Relaxed structures: Co5NiAl6

In Co5NiAl6, one Al atom in 18 (site 3 of 3) was replaced by Fe or In. All runs used one cell of 36 atoms, in which the atoms and the lattice relaxed.

Co5NiAl6 (P2/m), relaxed in HSE06:
{"group": "P2/m", "cell": {"a": 6.304, "b": 2.814, "c": 7.978, "beta": 108.24}, "sites": [["Al", "2m", 0.0001, 0, 0.2485], ["Al", "2m", 0.3345, 0, 0.0831], ["Al", "2m", 0.3347, 0, 0.5843], ["Co", "1b", 0, 0.5, 0], ["Co", "2n", 0.3327, 0.5, 0.8346], ["Co", "2n", 0.3354, 0.5, 0.3325], ["Ni", "1f", 0, 0.5, 0.5]]}

Fe substituting for Al (site 3 of 3) in Co5NiAl6 (P2/m), 1 in 18, spin-polarized, relaxed in r2SCAN (doubtful):
36
Lattice="-6.3343 0 -0.0275 2.5007 0 -7.6422 0 -8.5107 0" pbc="T T T"
Al -1.925 -5.684 -7.029
Al -1.925 -2.827 -7.029
Al -1.927 0 -7.028
Co -0.03 -7.091 -6.36
Co -0.024 -4.255 -6.362
Co -0.03 -1.42 -6.36
Al 1.873 -5.691 -5.757
Al 1.873 -2.82 -5.757
Al 1.874 0 -5.76
Co -2.577 -7.09 -5.11
Co -2.577 -4.255 -5.109
Co -2.577 -1.42 -5.11
Al -0.674 -5.684 -4.477
Al -0.674 -2.827 -4.477
Al -0.673 0 -4.473
Ni -5.077 -4.255 -3.853
Ni -5.078 -7.097 -3.847
Ni -5.078 -1.414 -3.847
Al -3.15 -5.688 -3.184
Al -3.15 -2.822 -3.184
Al -3.158 0 -3.186
Co -1.238 -7.093 -2.562
Co -1.255 -4.255 -2.561
Co -1.238 -1.418 -2.562
Al -5.709 -5.688 -1.918
Al -5.709 -2.823 -1.918
Fe -5.714 0 -1.896
Co -3.826 -7.102 -1.307
Co -3.813 -4.255 -1.306
Co -3.826 -1.409 -1.307
Al -1.916 -5.687 -0.644
Al -1.916 -2.824 -0.644
Al -1.907 0 -0.648
Co 0 -7.095 -0.009
Co -0.005 -4.255 -0.001
Co 0 -1.416 -0.009

Fe substituting for Al (site 3 of 3) in Co5NiAl6 (P2/m), 1 in 18, spin-polarized, relaxed in PBEsol:
36
Lattice="-6.3341 0 0.0017 2.5357 0 -7.6028 0 -8.4657 0" pbc="T T T"
Al -1.896 -5.645 -6.969
Al -1.896 -2.821 -6.969
Al -1.899 0 -6.975
Co 0.005 -7.055 -6.33
Co 0.009 -4.233 -6.331
Co 0.005 -1.411 -6.33
Al 1.907 -5.65 -5.718
Al 1.907 -2.815 -5.718
Al 1.908 0 -5.721
Co -2.536 -7.055 -5.067
Co -2.537 -4.233 -5.069
Co -2.536 -1.41 -5.067
Al -0.648 -5.646 -4.441
Al -0.648 -2.82 -4.441
Al -0.642 0 -4.43
Ni -5.066 -7.064 -3.796
Ni -5.063 -4.233 -3.799
Ni -5.066 -1.402 -3.796
Al -3.144 -5.648 -3.157
Al -3.144 -2.818 -3.157
Al -3.16 0 -3.155
Co -1.245 -7.063 -2.531
Co -1.258 -4.233 -2.533
Co -1.245 -1.402 -2.531
Al 0.628 -5.657 -1.885
Al 0.628 -2.808 -1.885
Fe 0.626 0 -1.877
Co -3.821 -7.064 -1.273
Co -3.811 -4.233 -1.271
Co -3.821 -1.402 -1.273
Al -1.908 -5.647 -0.634
Al -1.908 -2.819 -0.634
Al -1.897 0 -0.638
Co 0.002 -7.063 -0.01
Co -0.003 -4.233 0
Co 0.002 -1.402 -0.01

Fe substituting for Al (site 3 of 3) in Co5NiAl6 (P2/m), 1 in 18, spin-polarized, relaxed in HSE06 (doubtful):
36
Lattice="-6.4018 0 -0.0016 2.5588 0 -7.6871 0 -8.5443 0" pbc="T T T"
Al -1.909 -5.689 -7.049
Al -1.909 -2.855 -7.049
Al -1.905 0 -7.05
Co 0.004 -7.119 -6.381
Co 0.007 -4.272 -6.387
Co 0.004 -1.425 -6.381
Al 1.92 -5.699 -5.809
Al 1.92 -2.846 -5.809
Al 1.915 0 -5.797
Co -2.605 -7.119 -5.116
Co -2.598 -4.272 -5.122
Co -2.605 -1.425 -5.116
Al -0.686 -5.696 -4.511
Al -0.686 -2.848 -4.511
Al -0.672 0 -4.501
Ni 1.28 -7.109 -3.85
Ni 1.28 -1.435 -3.85
Ni -5.118 -4.272 -3.848
Al -3.154 -5.697 -3.181
Al -3.154 -2.847 -3.181
Al -3.176 0 -3.186
Co -1.233 -7.126 -2.57
Co -1.242 -4.272 -2.571
Co -1.233 -1.418 -2.57
Al -5.764 -5.704 -1.887
Al -5.764 -2.841 -1.887
Fe -5.777 0 -1.846
Co -3.854 -7.123 -1.303
Co -3.853 -4.272 -1.304
Co -3.854 -1.421 -1.303
Al -1.936 -5.69 -0.636
Al -1.936 -2.854 -0.636
Al -1.93 0 -0.64
Co -6.396 -7.13 -0.013
Co -0.004 -4.272 -0.001
Co -6.396 -1.414 -0.013

In substituting for Al (site 3 of 3) in Co5NiAl6 (P2/m), 1 in 18, relaxed in r2SCAN:
36
Lattice="-6.3881 0 0.0168 2.5755 0 -7.6405 0 -8.5263 0" pbc="T T T"
Co -3.824 -7.071 -7.58
Co -3.809 -4.263 -7.62
Co -3.824 -1.456 -7.58
Al -1.887 -5.679 -6.986
Al -1.887 -2.847 -6.986
Al -1.88 0 -6.968
Co 0.028 -7.097 -6.354
Co 0.025 -4.263 -6.355
Co 0.028 -1.429 -6.354
Al -4.444 -5.665 -5.732
Al -4.444 -2.861 -5.732
Al -4.448 0 -5.725
Co -2.539 -7.098 -5.086
Co -2.532 -4.263 -5.088
Co -2.539 -1.428 -5.086
Al -0.647 -5.679 -4.456
Al -0.647 -2.847 -4.456
Al -0.651 0 -4.481
Ni 1.309 -7.043 -3.89
Ni 1.309 -1.484 -3.89
Ni 1.282 -4.263 -3.825
Al -3.181 -5.668 -3.169
Al -3.181 -2.858 -3.169
Al -3.158 0 -3.183
Co -1.329 -7.064 -2.546
Co -1.283 -4.263 -2.535
Co -1.329 -1.462 -2.546
Al 0.634 -5.656 -1.896
Al 0.634 -2.87 -1.896
In 0.646 0 -1.934
Co -3.838 -4.263 -1.254
Co -3.794 -7.062 -1.238
Co -3.794 -1.464 -1.238
Al -1.916 -5.671 -0.621
Al -1.916 -2.856 -0.621
Al -1.939 0 -0.612

In substituting for Al (site 3 of 3) in Co5NiAl6 (P2/m), 1 in 18, relaxed in PBEsol:
36
Lattice="-6.3914 0 0.0228 2.5839 0 -7.6326 0 -8.5207 0" pbc="T T T"
Co -3.818 -7.067 -7.567
Co -3.803 -4.26 -7.607
Co -3.818 -1.454 -7.567
Al -1.881 -5.676 -6.975
Al -1.881 -2.845 -6.975
Al -1.874 0 -6.959
Co 0.035 -7.093 -6.343
Co 0.03 -4.26 -6.343
Co 0.035 -1.428 -6.343
Al -4.441 -5.66 -5.723
Al -4.441 -2.861 -5.723
Al -4.445 0 -5.716
Co -2.541 -7.094 -5.075
Co -2.533 -4.26 -5.078
Co -2.541 -1.427 -5.075
Al -0.647 -5.676 -4.45
Al -0.647 -2.845 -4.45
Al -0.651 0 -4.472
Ni 1.312 -7.037 -3.885
Ni 1.312 -1.484 -3.885
Ni 1.285 -4.26 -3.82
Al -3.176 -5.663 -3.162
Al -3.176 -2.857 -3.162
Al -3.157 0 -3.173
Co -1.323 -7.059 -2.542
Co -1.275 -4.26 -2.532
Co -1.323 -1.461 -2.542
Al 0.636 -5.655 -1.892
Al 0.636 -2.865 -1.892
In 0.648 0 -1.929
Co -3.841 -4.26 -1.252
Co -3.794 -7.057 -1.237
Co -3.794 -1.464 -1.237
Al -1.916 -5.666 -0.618
Al -1.916 -2.855 -0.618
Al -1.937 0 -0.61

In substituting for Al (site 3 of 3) in Co5NiAl6 (P2/m), 1 in 18, relaxed in HSE06:
36
Lattice="-6.3565 0 0.0005 2.5432 0 -7.6168 0 -8.4879 0" pbc="T T T"
Co -3.825 -7.038 -7.571
Co -3.812 -4.244 -7.612
Co -3.825 -1.45 -7.571
Al -1.895 -5.654 -6.974
Al -1.895 -2.834 -6.974
Al -1.89 0 -6.96
Co 0.008 -4.244 -6.35
Co 0.01 -7.066 -6.349
Co 0.01 -1.422 -6.349
Al -4.437 -5.641 -5.729
Al -4.437 -2.846 -5.729
Al -4.439 0 -5.723
Co -2.522 -7.066 -5.085
Co -2.519 -4.244 -5.085
Co -2.522 -1.422 -5.085
Al -0.652 0 -4.474
Al -0.649 -5.655 -4.446
Al -0.649 -2.833 -4.446
Ni 1.298 -7.01 -3.89
Ni 1.298 -1.478 -3.89
Ni 1.268 -4.244 -3.812
Al -3.179 -5.647 -3.167
Al -3.179 -2.841 -3.167
Al -3.154 0 -3.185
Co -1.346 -7.033 -2.537
Co -1.298 -4.244 -2.527
Co -1.346 -1.455 -2.537
Al 0.627 -5.633 -1.892
Al 0.627 -2.855 -1.892
In 0.638 0 -1.939
Co -3.781 -7.031 -1.228
Co -3.822 -4.244 -1.25
Co -3.781 -1.457 -1.228
Al -1.912 -5.648 -0.623
Al -1.912 -2.84 -0.623
Al -1.933 0 -0.615
